Crystal record: Ag4Cu5Sn2Sb (Cm)

The starting structure is that of Cu3Sn (Fm-3m), with 1/3 of the Sn replaced by Sb and 4/9 of the Cu replaced by Ag in one ordered arrangement.

VASP relaxed the cell in PBEsol, with PBE PAW potentials (Cu, Ag, Sn_d, Sb), a 500 eV cutoff, Gaussian smearing of 0.1 eV. A copy was also relaxed with the machine-learned potential PET-MAD-S 1.6 and r2SCAN (GPAW).

Computing times, on virtual CPUs of a shared server
Method | k-points | One run
PBEsol (VASP) | 8×8×5 | not given
r2SCAN (GPAW) | 8×8×5 | 17 min on 8 CPUs
PET-MAD-S 1.6 | n/a | under 1 s on 1 CPU
One run is the wall time to compute the 12-atom cell from scratch, at fixed geometry with those k-points, plus any analysis of its bands, orbitals and charges, which differs between methods.

A machine-learned potential finds that this structure, once disturbed, distorts and gains at least 7 meV per atom. The density of states is a broadened average over interpolated bands, and can be 20% or more from the value at the Fermi level itself.

Formation energy (eV/atom): PBEsol gives 0.066, PET-MAD-S 1.6 gives 0.120
Volume per atom (Å³): PBEsol gives 15.97, PET-MAD-S 1.6 gives 16.43, r2SCAN gives 16.48
Bulk modulus (GPa): PET-MAD-S 1.6 gives 98
Density of states within 0.4 eV of E_F (states/eV per atom): PBEsol gives 0.29, r2SCAN gives 0.27

It has no band gap in PBEsol.

At 0 K, PET-MAD-S 1.6 finds no imaginary vibration at the zone centre. In PBEsol it is unstable against its elements.

Monoclinic, Cm (No. 8), with a = 14.480 Å, b = 4.102 Å, c = 7.569 Å, β = 121.5°
Cu 2a (0.5005, 0, 0.749), 2a (0.1735, 0, 0.923), 2a (0.1639, 0, 0.415), 2a (0.8258, 0, 0.577), 2a (0.8357, 0, 0.084)
Ag 2a (0.0020, 0, 0.516), 2a (0.5012, 0, 0.252), 2a (0.6666, 0, 0.157), 2a (0.3319, 0, 0.824)
Sn 2a (0.9987, 0, 0.982), 2a (0.6706, 0, 0.681)
Sb 2a (0.3296, 0, 0.341)